Relaxed structures: BaSrTe2

In BaSrTe2, a fraction x of the Sr atoms was replaced by Ca. Every composition used one cell of 8 atoms with 2 of these sites, and the atoms and the lattice relaxed.

BaSrTe2 (P4/mmm), relaxed in MS-B86bl (VASP):
{"group": "P4/mmm", "cell": {"a": 4.922, "c": 6.959}, "sites": [["Ba", "1a", 0, 0, 0], ["Sr", "1d", 0.5, 0.5, 0.5], ["Te", "1b", 0, 0, 0.5], ["Te", "1c", 0.5, 0.5, 0]]}

Ba2SrCaTe4 (I4/mmm), relaxed in PBEsol (our DFT code):
{"group": "I4/mmm", "cell": {"a": 6.733, "c": 13.445}, "sites": [["Ba", "4d", 0, 0.5, 0.25], ["Ca", "2b", 0, 0, 0.5], ["Sr", "2a", 0, 0, 0], ["Te", "4c", 0, 0.5, 0], ["Te", "4e", 0, 0, 0.2579]]}

Ba2SrCaTe4 (I4/mmm), relaxed in r2SCAN+D3(BJ) (our DFT code):
{"group": "I4/mmm", "cell": {"a": 6.798, "c": 13.573}, "sites": [["Ba", "4d", 0, 0.5, 0.25], ["Ca", "2b", 0, 0, 0.5], ["Sr", "2a", 0, 0, 0], ["Te", "4c", 0, 0.5, 0], ["Te", "4e", 0, 0, 0.2579]]}

Ba2SrCaTe4 (I4/mmm), relaxed in MS-B86bl (VASP):
{"group": "I4/mmm", "cell": {"a": 6.898, "c": 13.776}, "sites": [["Ba", "4d", 0, 0.5, 0.25], ["Ca", "2b", 0, 0, 0.5], ["Sr", "2a", 0, 0, 0], ["Te", "4c", 0, 0.5, 0], ["Te", "4e", 0, 0, 0.2579]]}

Ba2SrCaTe4 (I4/mmm), relaxed in LDA (SIESTA):
{"group": "I4/mmm", "cell": {"a": 6.676, "c": 13.332}, "sites": [["Ba", "4d", 0, 0.5, 0.25], ["Ca", "2b", 0, 0, 0.5], ["Sr", "2a", 0, 0, 0], ["Te", "4c", 0, 0.5, 0], ["Te", "4e", 0, 0, 0.2579]]}

BaCaTe2 (P4/mmm), relaxed in r2SCAN+D3(BJ) (our DFT code):
{"group": "P4/mmm", "cell": {"a": 4.761, "c": 6.727}, "sites": [["Ba", "1a", 0, 0, 0], ["Ca", "1d", 0.5, 0.5, 0.5], ["Te", "1b", 0, 0, 0.5], ["Te", "1c", 0.5, 0.5, 0]]}

BaCaTe2 (P4/mmm), relaxed in MS-B86bl (VASP):
{"group": "P4/mmm", "cell": {"a": 4.83, "c": 6.826}, "sites": [["Ba", "1a", 0, 0, 0], ["Ca", "1d", 0.5, 0.5, 0.5], ["Te", "1b", 0, 0, 0.5], ["Te", "1c", 0.5, 0.5, 0]]}
